Relaxed structures: Sr3YPt8

One point defect at a time was put into Sr3YPt8: Sr vacancy (next to 12 Pt and 4 Sr); Pt vacancy (site 1 of 4); Pt vacancy (site 4 of 4). The perfect cell has 36 atoms. Its lattice was held, and the atoms relaxed.

Sr3YPt8 (Cm), relaxed in r2SCAN:
{"group": "Cm", "cell": {"a": 9.538, "b": 5.507, "c": 9.502, "beta": 109.55}, "sites": [["Pt", "2a", 0.1886, 0, 0.5662], ["Pt", "2a", 0.1893, 0.5, 0.0673], ["Pt", "2a", 0.4383, 0.5, 0.3097], ["Pt", "2a", 0.4393, 0, 0.8235], ["Pt", "4b", 0.1857, 0.2475, 0.3098], ["Pt", "4b", 0.1921, 0.2472, 0.8234], ["Sr", "2a", 0.0028, 0.5, 0.5085], ["Sr", "2a", 0.3755, 0.5, 0.6265], ["Sr", "2a", 0.5, 0.5, 0.9997], ["Y", "2a", 0.377, 0, 0.1315]]}

Sr3YPt8 (Cm), relaxed in PBEsol:
{"group": "Cm", "cell": {"a": 9.458, "b": 5.461, "c": 9.43, "beta": 109.53}, "sites": [["Pt", "2a", 0.1887, 0, 0.5663], ["Pt", "2a", 0.1892, 0.5, 0.0671], ["Pt", "2a", 0.4383, 0.5, 0.3103], ["Pt", "2a", 0.4392, 0, 0.8229], ["Pt", "4b", 0.186, 0.2477, 0.3104], ["Pt", "4b", 0.1918, 0.2475, 0.8227], ["Sr", "2a", 0.0001, 0, 0.0001], ["Sr", "2a", 0.0027, 0.5, 0.5081], ["Sr", "2a", 0.3756, 0.5, 0.6268], ["Y", "2a", 0.3771, 0, 0.1314]]}

A neutral Sr vacancy (next to 12 Pt and 4 Sr) in Sr3YPt8 (Cm), 36-atom cell, relaxed in r2SCAN:
35
Lattice="2.7533 1.5896 8.9549 -8.2598 -4.7688 0 8.2598 -4.7688 0" pbc="T T T"
Sr 2.749 -4.766 0.001
Sr 0 -0.005 0.001
Pt -5.502 -3.181 0.602
Pt -0.005 -3.182 0.575
Pt 5.507 -3.174 0.602
Y -0.055 -6.355 1.229
Y -2.778 -1.639 1.229
Y 2.83 -1.545 1.233
Pt -1.423 -4.001 2.678
Pt 1.403 -3.993 2.71
Pt -0.003 -1.557 2.71
Pt 1.351 -8.719 2.776
Pt 2.792 -6.351 2.777
Pt -2.788 -6.337 2.755
Pt -4.129 -4.014 2.755
Pt 4.138 -4.008 2.776
Pt 6.909 -3.944 2.777
Sr 0.002 -5.916 4.709
Sr -2.369 -1.809 4.709
Sr 2.368 -1.812 4.706
Pt -2.864 -4.833 5.063
Pt 2.871 -4.842 5.073
Pt 8.256 -4.63 5.073
Sr -5.504 -3.184 5.539
Sr 5.504 -3.174 5.539
Pt 4.099 -0.813 7.348
Pt -1.465 -5.586 7.414
Pt 1.468 -5.593 7.414
Pt 4.164 -5.588 7.356
Pt 6.904 -5.47 7.414
Pt -2.817 -3.244 7.414
Pt 2.823 -3.247 7.404
Pt 8.256 -3.138 7.356
Pt 1.353 -0.7 7.404
Sr 0.007 -3.175 8.58

A neutral Sr vacancy (next to 12 Pt and 4 Sr) in Sr3YPt8 (Cm), 36-atom cell, relaxed in PBEsol:
35
Lattice="2.7304 1.5764 8.8877 -8.1911 -4.7291 0 8.1911 -4.7291 0" pbc="T T T"
Sr 2.728 -4.728 0.004
Sr 0 -0.003 0.004
Pt -5.457 -3.154 0.598
Pt -0.003 -3.155 0.576
Pt 5.461 -3.149 0.598
Y -0.046 -6.299 1.211
Y -2.748 -1.619 1.211
Y 2.792 -1.541 1.214
Pt -2.764 -6.286 2.741
Pt -4.096 -3.98 2.741
Pt -1.406 -3.965 2.675
Pt 1.389 -3.956 2.707
Pt -0.001 -1.548 2.707
Pt 1.341 -8.646 2.762
Pt 2.765 -6.299 2.763
Pt 4.104 -3.974 2.762
Pt 6.849 -3.914 2.763
Sr 2.392 -1.772 4.649
Sr 0.001 -5.914 4.65
Sr -2.391 -1.772 4.65
Pt -2.824 -4.783 5.027
Pt 2.83 -4.791 5.036
Pt 8.188 -4.612 5.036
Sr -5.458 -3.157 5.511
Sr 5.458 -3.148 5.511
Pt -1.436 -5.535 7.343
Pt 1.439 -5.541 7.343
Pt 4.119 -5.534 7.303
Pt 6.843 -5.442 7.343
Pt -2.782 -3.205 7.343
Pt 2.787 -3.207 7.337
Pt 8.188 -3.124 7.303
Pt 4.076 -0.8 7.298
Pt 1.346 -0.712 7.337
Sr 0.005 -3.15 8.552

A neutral Pt vacancy (site 1 of 4) in Sr3YPt8 (Cm), 36-atom cell, relaxed in r2SCAN:
35
Lattice="2.7533 1.5896 8.9549 -8.2598 -4.7688 0 8.2598 -4.7688 0" pbc="T T T"
Sr -2.614 -4.689 0.025
Sr 2.62 -4.694 0.011
Sr -0.002 -0.152 0.011
Pt 2.742 -7.932 0.605
Pt 5.515 -3.197 0.605
Y 0.002 -6.519 1.201
Y 5.369 -6.277 1.201
Y 2.89 -1.51 1.163
Pt -2.722 -6.331 2.762
Pt 2.721 -6.331 2.778
Pt -6.897 -4.016 2.765
Pt -4.091 -3.961 2.762
Pt -1.346 -3.956 2.771
Pt 1.336 -3.96 2.752
Pt 4.086 -3.965 2.765
Pt 6.891 -4.016 2.778
Pt -0.008 -1.632 2.752
Sr 2.751 -1.591 4.492
Sr 0.001 -6.357 4.571
Sr -2.752 -1.589 4.571
Pt -2.732 -4.756 5.064
Pt 2.762 -4.803 5.067
Pt 8.235 -4.745 5.067
Sr -5.505 -3.181 5.614
Sr 0.002 -3.178 5.64
Sr 5.506 -3.177 5.614
Pt 2.755 -3.151 7.322
Pt 1.402 -0.807 7.322
Pt 4.115 -0.804 7.308
Pt 1.405 -5.556 7.403
Pt 4.098 -5.559 7.393
Pt -1.389 -5.539 7.404
Pt 6.904 -5.543 7.403
Pt -2.738 -3.202 7.404
Pt 8.248 -3.209 7.393

A neutral Pt vacancy (site 1 of 4) in Sr3YPt8 (Cm), 36-atom cell, relaxed in PBEsol:
35
Lattice="2.7304 1.5764 8.8877 -8.1911 -4.7291 0 8.1911 -4.7291 0" pbc="T T T"
Sr -2.608 -4.658 0.026
Sr 2.613 -4.662 0.011
Sr -0.001 -0.135 0.011
Pt 2.719 -7.865 0.599
Pt 5.47 -3.172 0.599
Y 0.002 -6.448 1.192
Y 5.338 -6.233 1.192
Y 2.852 -1.506 1.159
Pt -2.704 -6.282 2.746
Pt -6.839 -3.979 2.749
Pt -4.062 -3.93 2.746
Pt 1.327 -3.927 2.737
Pt 4.056 -3.934 2.749
Pt -0.007 -1.616 2.737
Pt 2.701 -6.281 2.763
Pt 6.833 -3.979 2.763
Pt -1.337 -3.925 2.762
Sr 0.001 -6.308 4.533
Sr 5.459 -6.304 4.533
Sr 2.73 -1.577 4.459
Pt 2.733 -4.753 5.03
Pt -2.71 -4.718 5.027
Pt 8.172 -4.715 5.03
Sr -5.459 -3.152 5.572
Sr 0.002 -3.152 5.598
Sr 5.462 -3.151 5.572
Pt 4.079 -0.798 7.247
Pt -1.377 -5.495 7.341
Pt 1.391 -5.509 7.341
Pt 4.068 -5.511 7.328
Pt 6.846 -5.499 7.341
Pt -2.717 -3.174 7.341
Pt 8.183 -3.179 7.328
Pt 2.732 -3.125 7.268
Pt 1.391 -0.801 7.268

A neutral Pt vacancy (site 4 of 4) in Sr3YPt8 (Cm), 36-atom cell, relaxed in r2SCAN:
35
Lattice="2.7533 1.5896 8.9549 -8.2598 -4.7688 0 8.2598 -4.7688 0" pbc="T T T"
Sr 0.022 -0.009 0.015
Pt -5.491 -3.184 0.595
Pt 0.009 -3.186 0.598
Pt 5.547 -3.198 0.574
Y 0.052 -6.32 1.189
Y -2.758 -1.654 1.156
Y 2.694 -1.555 1.25
Pt 4.107 -3.966 2.747
Pt 1.353 -8.738 2.78
Pt -2.763 -6.343 2.769
Pt 2.748 -6.33 2.76
Pt -4.112 -3.985 2.75
Pt -1.395 -3.99 2.779
Pt 1.382 -3.985 2.781
Pt 6.881 -3.961 2.802
Pt -0.012 -1.572 2.778
Sr 5.494 -6.334 4.543
Sr -0.026 -6.346 4.594
Sr 2.734 -1.598 4.573
Pt 2.737 -4.767 5.071
Pt 8.246 -4.758 5.07
Pt -2.814 -4.735 5.086
Sr 2.735 -7.934 5.594
Sr -0.032 -3.189 5.608
Sr 5.496 -3.154 5.607
Pt 1.441 -5.614 7.395
Pt 4.168 -5.501 7.372
Pt -2.77 -3.231 7.362
Pt 2.757 -3.207 7.379
Pt 8.334 -3.205 7.394
Pt 1.343 -0.859 7.36
Pt -1.353 -0.786 7.372
Pt 4.166 -0.755 7.366
Sr -0.034 -3.281 8.918
Sr 5.571 -3.098 8.917

A neutral Pt vacancy (site 4 of 4) in Sr3YPt8 (Cm), 36-atom cell, relaxed in PBEsol:
35
Lattice="2.7304 1.5764 8.8877 -8.1911 -4.7291 0 8.1911 -4.7291 0" pbc="T T T"
Sr 0.024 -0.01 0.016
Pt -5.444 -3.159 0.59
Pt 0.009 -3.158 0.593
Pt 5.497 -3.171 0.569
Y -2.733 -1.631 1.15
Y 0.044 -6.273 1.18
Y 2.677 -1.545 1.233
Pt 2.723 -6.281 2.746
Pt -4.08 -3.951 2.736
Pt 4.073 -3.935 2.733
Pt 1.343 -8.664 2.763
Pt -2.739 -6.291 2.753
Pt -1.382 -3.955 2.764
Pt 1.369 -3.951 2.765
Pt 6.823 -3.929 2.783
Pt -0.01 -1.56 2.762
Sr 5.449 -6.282 4.507
Sr 2.711 -1.585 4.531
Sr -0.025 -6.294 4.556
Pt -2.791 -4.695 5.046
Pt 2.716 -4.729 5.033
Pt 8.176 -4.718 5.033
Sr 2.713 -7.869 5.554
Sr -0.029 -3.162 5.57
Sr 5.452 -3.127 5.569
Pt 1.428 -5.568 7.336
Pt 4.132 -5.462 7.311
Pt -2.747 -3.201 7.299
Pt 2.735 -3.179 7.317
Pt 8.264 -3.177 7.336
Pt -1.342 -0.781 7.312
Pt 1.337 -0.847 7.298
Pt 4.126 -0.749 7.302
Sr -0.03 -3.244 8.856
Sr 5.518 -3.081 8.856
